Relaxed structures: VNbC2

Biaxial strain was applied to VNbC2 in the (0001) plane. Positive strain is tensile. The atoms and the rest of the lattice relaxed, so that the only stress is the imposed one.

VNbC2 (P-6m2), relaxed in PBEsol (VASP):
{"group": "P-6m2", "cell": {"a": 3.027, "c": 4.97}, "sites": [["C", "2i", "2/3", "1/3", 0.2276], ["Nb", "1d", "1/3", "2/3", 0.5], ["V", "1a", 0, 0, 0]]}

VNbC2 (P-6m2), relaxed in revPBE (GPAW):
{"group": "P-6m2", "cell": {"a": 3.06, "c": 5.061}, "sites": [["C", "2i", "2/3", "1/3", 0.2312], ["Nb", "1d", "1/3", "2/3", 0.5], ["V", "1a", 0, 0, 0]]}

VNbC2 (P-6m2), relaxed in r2SCAN (VASP):
{"group": "P-6m2", "cell": {"a": 3.035, "c": 5.057}, "sites": [["C", "2i", "2/3", "1/3", 0.2296], ["Nb", "1d", "1/3", "2/3", 0.5], ["V", "1a", 0, 0, 0]]}

VNbC2 (P-6m2), relaxed in PBE (SIESTA):
{"group": "P-6m2", "cell": {"a": 3.056, "c": 5.038}, "sites": [["C", "2i", "2/3", "1/3", 0.2289], ["Nb", "1d", "1/3", "2/3", 0.5], ["V", "1a", 0, 0, 0]]}

VNbC2 (P-6m2), -1% biaxial strain in the (0001) plane, relaxed in PBEsol (VASP):
{"group": "P-6m2", "cell": {"a": 2.997, "c": 5.019}, "sites": [["C", "2i", "2/3", "1/3", 0.2286], ["Nb", "1d", "1/3", "2/3", 0.5], ["V", "1a", 0, 0, 0]]}

VNbC2 (P-6m2), -1% biaxial strain in the (0001) plane, relaxed in revPBE (GPAW):
{"group": "P-6m2", "cell": {"a": 3.03, "c": 5.109}, "sites": [["C", "2i", "2/3", "1/3", 0.2319], ["Nb", "1d", "1/3", "2/3", 0.5], ["V", "1a", 0, 0, 0]]}

VNbC2 (P-6m2), -1% biaxial strain in the (0001) plane, relaxed in PBE (SIESTA):
{"group": "P-6m2", "cell": {"a": 3.026, "c": 5.087}, "sites": [["C", "2i", "2/3", "1/3", 0.2297], ["Nb", "1d", "1/3", "2/3", 0.5], ["V", "1a", 0, 0, 0]]}

VNbC2 (P-6m2), -2% biaxial strain in the (0001) plane, relaxed in PBEsol (VASP):
{"group": "P-6m2", "cell": {"a": 2.967, "c": 5.073}, "sites": [["C", "2i", "2/3", "1/3", 0.2295], ["Nb", "1d", "1/3", "2/3", 0.5], ["V", "1a", 0, 0, 0]]}

VNbC2 (P-6m2), -2% biaxial strain in the (0001) plane, relaxed in revPBE (GPAW):
{"group": "P-6m2", "cell": {"a": 2.999, "c": 5.155}, "sites": [["C", "2i", "2/3", "1/3", 0.2324], ["Nb", "1d", "1/3", "2/3", 0.5], ["V", "1a", 0, 0, 0]]}

VNbC2 (P-6m2), -2% biaxial strain in the (0001) plane, relaxed in PBE (SIESTA):
{"group": "P-6m2", "cell": {"a": 2.995, "c": 5.136}, "sites": [["C", "2i", "2/3", "1/3", 0.2304], ["Nb", "1d", "1/3", "2/3", 0.5], ["V", "1a", 0, 0, 0]]}

VNbC2 (P-6m2), -3% biaxial strain in the (0001) plane, relaxed in PBEsol (VASP):
{"group": "P-6m2", "cell": {"a": 2.937, "c": 5.12}, "sites": [["C", "2i", "2/3", "1/3", 0.23], ["Nb", "1d", "1/3", "2/3", 0.5], ["V", "1a", 0, 0, 0]]}

VNbC2 (P-6m2), -3% biaxial strain in the (0001) plane, relaxed in revPBE (GPAW):
{"group": "P-6m2", "cell": {"a": 2.968, "c": 5.2}, "sites": [["C", "2i", "2/3", "1/3", 0.2327], ["Nb", "1d", "1/3", "2/3", 0.5], ["V", "1a", 0, 0, 0]]}

VNbC2 (P-6m2), -3% biaxial strain in the (0001) plane, relaxed in r2SCAN (VASP):
{"group": "P-6m2", "cell": {"a": 2.944, "c": 5.187}, "sites": [["C", "2i", "2/3", "1/3", 0.2307], ["Nb", "1d", "1/3", "2/3", 0.5], ["V", "1a", 0, 0, 0]]}

VNbC2 (P-6m2), -3% biaxial strain in the (0001) plane, relaxed in PBE (SIESTA):
{"group": "P-6m2", "cell": {"a": 2.965, "c": 5.182}, "sites": [["C", "2i", "2/3", "1/3", 0.2307], ["Nb", "1d", "1/3", "2/3", 0.5], ["V", "1a", 0, 0, 0]]}

VNbC2 (P-6m2), -3% biaxial strain in the (0001) plane, other dimensions held, relaxed in PBEsol (VASP):
{"group": "P-6m2", "cell": {"a": 2.937, "c": 4.971}, "sites": [["C", "2i", "2/3", "1/3", 0.2279], ["Nb", "1d", "1/3", "2/3", 0.5], ["V", "1a", 0, 0, 0]]}

VNbC2 (P-6m2), -3% biaxial strain in the (0001) plane, other dimensions held, relaxed in revPBE (GPAW):
{"group": "P-6m2", "cell": {"a": 2.968, "c": 5.061}, "sites": [["C", "2i", "2/3", "1/3", 0.2311], ["Nb", "1d", "1/3", "2/3", 0.5], ["V", "1a", 0, 0, 0]]}

VNbC2 (P-6m2), -3% biaxial strain in the (0001) plane, other dimensions held, relaxed in PBE (SIESTA):
{"group": "P-6m2", "cell": {"a": 2.965, "c": 5.038}, "sites": [["C", "2i", "2/3", "1/3", 0.2291], ["Nb", "1d", "1/3", "2/3", 0.5], ["V", "1a", 0, 0, 0]]}
